Relaxed structures: In3Al4AsSb6

In In3Al4AsSb6, every Sb atom was replaced by P or Bi. Each began in the structure of In3Al4AsSb6, and the atoms and the lattice relaxed within its symmetry.

In3Al4AsSb6 (R3m), relaxed in PBEsol (VASP):
{"group": "R3m", "cell": {"a": 4.425, "c": 75.917}, "sites": [["Al", "3a", 0, 0, 0.0001], ["Al", "3a", 0, 0, 0.2869], ["Al", "3a", 0, 0, 0.4265], ["Al", "3a", 0, 0, 0.7133], ["As", "3a", 0, 0, 0.8943], ["In", "3a", 0, 0, 0.1421], ["In", "3a", 0, 0, 0.5717], ["In", "3a", 0, 0, 0.8596], ["Sb", "3a", 0, 0, 0.0353], ["Sb", "3a", 0, 0, 0.179], ["Sb", "3a", 0, 0, 0.3221], ["Sb", "3a", 0, 0, 0.4615], ["Sb", "3a", 0, 0, 0.609], ["Sb", "3a", 0, 0, 0.7485]]}

In3Al4AsP6 (R3m), relaxed in PBEsol (VASP):
{"group": "R3m", "cell": {"a": 4.008, "c": 68.995}, "sites": [["Al", "3a", 0, 0, 0.2868], ["Al", "3a", 0, 0, 0.5753], ["Al", "3a", 0, 0, 0.71], ["Al", "3a", 0, 0, 0.9984], ["As", "3a", 0, 0, 0.1061], ["In", "3a", 0, 0, 0.144], ["In", "3a", 0, 0, 0.4239], ["In", "3a", 0, 0, 0.8609], ["P", "3a", 0, 0, 0.2524], ["P", "3a", 0, 0, 0.387], ["P", "3a", 0, 0, 0.5412], ["P", "3a", 0, 0, 0.6756], ["P", "3a", 0, 0, 0.8242], ["P", "3a", 0, 0, 0.964]]}

In3Al4AsBi6 (R3m), relaxed in PBEsol (VASP):
{"group": "R3m", "cell": {"a": 4.538, "c": 77.922}, "sites": [["Al", "3a", 0, 0, 0.2863], ["Al", "3a", 0, 0, 0.4265], ["Al", "3a", 0, 0, 0.7131], ["Al", "3a", 0, 0, 0.9997], ["As", "3a", 0, 0, 0.8947], ["Bi", "3a", 0, 0, 0.0351], ["Bi", "3a", 0, 0, 0.1797], ["Bi", "3a", 0, 0, 0.3217], ["Bi", "3a", 0, 0, 0.4618], ["Bi", "3a", 0, 0, 0.6084], ["Bi", "3a", 0, 0, 0.7485], ["In", "3a", 0, 0, 0.1428], ["In", "3a", 0, 0, 0.571], ["In", "3a", 0, 0, 0.8608]]}

In3Al4AsBi6 (R3m), held on the lattice of In3Al4AsSb6, relaxed in r2SCAN (VASP):
{"group": "R3m", "cell": {"a": 4.439, "c": 76.198}, "sites": [["Al", "3a", 0, 0, 0.2864], ["Al", "3a", 0, 0, 0.4263], ["Al", "3a", 0, 0, 0.713], ["Al", "3a", 0, 0, 0.9997], ["As", "3a", 0, 0, 0.8949], ["Bi", "3a", 0, 0, 0.0351], ["Bi", "3a", 0, 0, 0.1796], ["Bi", "3a", 0, 0, 0.3218], ["Bi", "3a", 0, 0, 0.4614], ["Bi", "3a", 0, 0, 0.6086], ["Bi", "3a", 0, 0, 0.7484], ["In", "3a", 0, 0, 0.1427], ["In", "3a", 0, 0, 0.5711], ["In", "3a", 0, 0, 0.8609]]}

In3Al4AsBi6 (R3m), held on the lattice of In3Al4AsSb6, relaxed in PBEsol (VASP):
{"group": "R3m", "cell": {"a": 4.425, "c": 75.917}, "sites": [["Al", "3a", 0, 0, 0.0004], ["Al", "3a", 0, 0, 0.287], ["Al", "3a", 0, 0, 0.5737], ["Al", "3a", 0, 0, 0.7137], ["As", "3a", 0, 0, 0.105], ["Bi", "3a", 0, 0, 0.2516], ["Bi", "3a", 0, 0, 0.3915], ["Bi", "3a", 0, 0, 0.5385], ["Bi", "3a", 0, 0, 0.6783], ["Bi", "3a", 0, 0, 0.8203], ["Bi", "3a", 0, 0, 0.965], ["In", "3a", 0, 0, 0.139], ["In", "3a", 0, 0, 0.429], ["In", "3a", 0, 0, 0.8572]]}
